Relaxed structures: As

A uniaxial stress strained pure As along [1-100]. Positive strain is tensile. The atoms and the rest of the lattice relaxed, so that the only stress is the imposed one.

As (R-3m), -2.4% uniaxial strain along [1-100], relaxed in PBE+D3(BJ) (GPAW):
{"group": "C2/m", "cell": {"a": 6.407, "b": 3.818, "c": 3.976, "beta": 121.5}, "sites": [["As", "4i", 0.2297, 0.5, 0.1914]]}

As (R-3m), -1.2% uniaxial strain along [1-100], relaxed in PBE+D3(BJ) (GPAW):
{"group": "C2/m", "cell": {"a": 6.486, "b": 3.804, "c": 3.992, "beta": 122.3}, "sites": [["As", "4i", 0.2301, 0.5, 0.1915]]}

As (R-3m), +1.2% uniaxial strain along [1-100], relaxed in PBE+D3(BJ) (GPAW):
{"group": "C2/m", "cell": {"a": 6.643, "b": 3.776, "c": 4.031, "beta": 123.86}, "sites": [["As", "4i", 0.2313, 0.5, 0.1914]]}

As (R-3m), +2.4% uniaxial strain along [1-100], relaxed in PBE+D3(BJ) (GPAW):
{"group": "C2/m", "cell": {"a": 6.722, "b": 3.756, "c": 4.058, "beta": 124.68}, "sites": [["As", "4i", 0.2324, 0.5, 0.1914]]}

As (R-3m), +2.4% uniaxial strain along [1-100], other dimensions held, relaxed in PBE+D3(BJ) (GPAW):
{"group": "C2/m", "cell": {"a": 6.722, "b": 3.79, "c": 4.039, "beta": 123.7}, "sites": [["As", "4i", 0.2294, 0.5, 0.1895]]}
